Cs3H2F (Immm)

This crystal was built from Cs3H2F (I4/mmm) by rearranging the H and F atoms into a pattern of space group Cmcm, then relaxing it anew from a structure of space group Immm.

Method
VASP relaxed the cell in HSE06, with PBE PAW potentials (H, F, Cs_sv), a 520 eV cutoff, Gaussian smearing of 0.02 eV, 25% exact exchange screened at 0.2 1/Å, and energies, forces and stresses corrected to twice the k-points along each axis by r2SCAN's change. That geometry also served for G0W0@PBEsol (VASP). A copy was also relaxed with r2SCAN (VASP).

Computing times, on virtual CPUs of a shared Intel Xeon server
Method | k-points | One run
HSE06 (VASP) | 3×3×3 | not given
r2SCAN (VASP) | 6×6×6 | not given
r2SCAN+D3(BJ) (GPAW) | 6×6×6 | 6 min on 8 CPUs
mTASK (VASP) | 6×6×6 | not given
PBE0 (VASP) | 3×3×3 | not given
G0W0@PBEsol (VASP) | 4×4×4 | not given
evGW0@r2SCAN (VASP) | 2×2×2 | not given
One run is the wall time to compute the 6-atom cell from scratch, at fixed geometry with those k-points, plus any analysis of its bands, orbitals and charges, which differs between methods. Semilocal runs correct the energies, forces and stresses of HSE06 (VASP) for a coarse k-mesh, and a single run's time leaves them out.

The G0W0@PBEsol gap is rough, as its basis and k-mesh aren't fully converged. Optical values are for the mean permittivity over polarisations, from direct transitions, broadened by 0.1 eV or more, and lack excitons, local fields and phonons. They have a k-mesh of their own (10×10×10), which can leave them a few per cent off. For G0W0@PBEsol they come from the transitions of r2SCAN, all moved by the difference between the direct gaps, which can jump by a few tenths of an eV where that gap changes its k-point or its bands. For HSE06 they come from its own bands, often on a coarser mesh. The onset of absorption is not the band gap. In tests on known crystals, it was typically 23% too low in PBEsol and 8% too low in r2SCAN, but 9% too high with the hybrid HSE06. The HSE06 k-mesh is coarse, which can put its gap about 0.1 eV off.

Properties
Property | Method and value
Band gap (eV) | HSE06 gives 3.81, G0W0@PBEsol gives 4.96, r2SCAN gives 3.14
Formation energy (eV/atom) | HSE06 gives −1.024, r2SCAN gives −1.128
Volume per atom (Å³) | HSE06 gives 30.74, r2SCAN gives 30.24
Onset of strong absorption (10 per μm), in eV | HSE06 gives 4.33, G0W0@PBEsol gives 5.34, r2SCAN gives 3.91

In HSE06 the gap is nearly direct. The self-consistent evGW0@r2SCAN in the program VASP gives a band gap of 5.54 eV. mTASK in the program VASP disagrees on the band gap, giving 6.55 eV. Local-orbital PBEsol+D3 in the program SIESTA disagrees on the volume per atom, giving 28.07 Å³.

Stability
At 0 K, PBEsol in the program VASP finds no imaginary vibration at the zone centre.

Structure
{"space_group": "Immm (No. 71)", "abc_angstrom": [4.419, 6.267, 13.319], "angles": [90, 90, 90], "sites": [["H", "4j", 0.5, 0, 0.1672], ["F", "2d", 0, 0.5, 0], ["Cs", "2a", 0, 0, 0], ["Cs", "4i", 0, 0, 0.3413]]}